Relaxed structures: CoF2

Biaxial strain was applied to CoF2 in the (001) plane. Positive strain is tensile. The atoms and the rest of the lattice relaxed, so that the only stress is the imposed one.

CoF2 (P42/mnm), -1.5% biaxial strain in the (001) plane, spin-polarized, relaxed in PBEsol (GPAW):
{"group": "P4_2/mnm", "cell": {"a": 4.583, "c": 3.214}, "sites": [["Co", "2a", 0, 0, 0], ["F", "4f", 0.1957, 0.8043, 0.5]]}

CoF2 (P42/mnm), -3% biaxial strain in the (001) plane, spin-polarized, relaxed in PBEsol (GPAW):
{"group": "P4_2/mnm", "cell": {"a": 4.513, "c": 3.261}, "sites": [["Co", "2a", 0, 0, 0], ["F", "4f", 0.1944, 0.8056, 0.5]]}

CoF2 (P42/mnm), -4.5% biaxial strain in the (001) plane, spin-polarized, relaxed in PBEsol (GPAW):
{"group": "P4_2/mnm", "cell": {"a": 4.443, "c": 3.309}, "sites": [["Co", "2a", 0, 0, 0], ["F", "4f", 0.193, 0.807, 0.5]]}

CoF2 (P42/mnm), -4.5% biaxial strain in the (001) plane, other dimensions held, spin-polarized, relaxed in PBEsol (GPAW):
{"group": "P4_2/mnm", "cell": {"a": 4.443, "c": 3.167}, "sites": [["Co", "2a", 0, 0, 0], ["F", "4f", 0.1951, 0.8049, 0.5]]}
